Computed properties of In3Ga4Sb3As4 (R3m)

This crystal was built from In3Ga4P3As4 (R3m; itself made from GaAs by substitution) by replacing P by Sb.

Method
r2SCAN: meta-GGA DFT (VASP), gave the structure
PBEsol: plane-wave DFT (VASP), relaxed for itself
PET-OMat-S: machine-learned potential, relaxed for itself

Computing times, on virtual CPUs of a shared Intel Xeon server
Method | k-points | One run
r2SCAN (VASP) | 7×7×7 | 3 min on 16 CPUs
PBEsol (VASP) | 7×7×7 | 2 min on 12 CPUs
TM (VASP) | 7×7×7 | 3.5 min on 8 CPUs
HSE06 (VASP) | 4×4×4 | 84 min on 16 CPUs
PET-OMat-S | n/a | under 1 s on 1 CPU
One run is the wall time to compute the 14-atom cell from scratch, at fixed geometry with those k-points, plus any analysis of its bands, orbitals and charges, which differs between methods.

Structure
data_In3Ga4Sb3As4
_symmetry_space_group_name_H-M 'R3m'
_symmetry_Int_Tables_number 160
_cell_length_a 4.282
_cell_length_b 4.282
_cell_length_c 73.644
_cell_angle_alpha 90
_cell_angle_beta 90
_cell_angle_gamma 120
loop_
_atom_site_label
_atom_site_fract_x
_atom_site_fract_y
_atom_site_fract_z
Sb1 0 0 0.5368
Sb2 0 0 0.822
Sb3 0 0 0.101
Ga1 0 0 0.0025
Ga2 0 0 0.8578
Ga3 0 0 0.4219
Ga4 0 0 0.7122
As1 0 0 0.9691
As2 0 0 0.2544
As3 0 0 0.3886
As4 0 0 0.6788
In1 0 0 0.2903
In2 0 0 0.5754
In3 0 0 0.1391

Properties
Property | r2SCAN | PBEsol | PET-OMat-S
Formation energy (eV/atom) | −0.298 | −0.152 | −0.182
Volume per atom (Å³) | 27.85 | 27.62 | 29.02
Bulk modulus (GPa) | n/a | n/a | 46

It has no band gap in r2SCAN.

Stability
At 0 K, PET-OMat-S finds no imaginary vibration in a supercell of 56 atoms.